In3Ga3AlBN8 (Cm)

In3Ga3AlBN8 was derived from In3Ga3Al2N8 (Cm; itself made from InN by substitution) by replacing 50% of the Al by B in an ordered pattern.

Method
Structure relaxed by PBE in a DFT program. Also run on that structure: the hybrid HSE03. Relaxed separately: the machine-learned potential PET-MAD-S 1.6.

Computing times, on virtual CPUs of a shared Intel Xeon (Granite Rapids) server
Method | k-points | One run
PBE | 8×5×8 | 4.2 min on 2 CPUs
r2SCAN+rVV10 | 8×5×8 | 3.9 min on 2 CPUs
HSE03 | 5×3×5 | 3.3 min on 6 CPUs
PET-MAD-S 1.6 | n/a | under 1 s on 1 CPU
One run is the wall time to compute the 16-atom cell from scratch, at fixed geometry with those k-points, plus any analysis of its bands, orbitals and charges, which differs between methods.

A machine-learned potential finds that this structure, once disturbed, distorts and gains at least 69 meV per atom.

Properties
Property | PBE | HSE03 | PET-MAD-S 1.6
Band gap (eV) | 0.68 | 1.49 | n/a
Formation energy (eV/atom) | −0.183 | n/a | −0.409
Volume per atom (Å³) | 12.44 | n/a | 12.08
Harmonic-mean electron mass (m_e) | 0.121 | n/a | n/a

In PBE the gap is direct; the valence edge is mainly N p. The tight-binding model GFN1-xTB disagrees on the volume per atom, giving 13.42 Å³.

Stability
At 0 K, PET-MAD-S 1.6 finds it unstable, with imaginary vibration at the zone centre (down to 424i cm⁻¹).

Structure
The crystal is monoclinic (Cm). Its primitive cell in POSCAR format:
In3Ga3AlBN8
1.0
0 -3.2927 0
-5.6466 0 0.0393
2.8934 1.6462 -10.7229
N B Al Ga In
8 1 1 3 3
Direct
0.7225 0.4132 0.4451
0.0953 0.4222 0.1907
0.2161 0.8681 0.4322
0.6011 0.9366 0.2023
0.4484 0.1021 0.8969
0.8559 0.1706 0.7118
0.9603 0.6302 0.9205
0.3486 0.7187 0.6971
0.3784 0.0157 0.7569
0.8738 0.55 0.7476
0.6299 0.3023 0.2597
0.1269 0.7889 0.2539
0.2537 0.6007 0.5073
0.9915 0.3155 0.983
0.5009 0.8374 0.0019
0.7566 0.0878 0.5132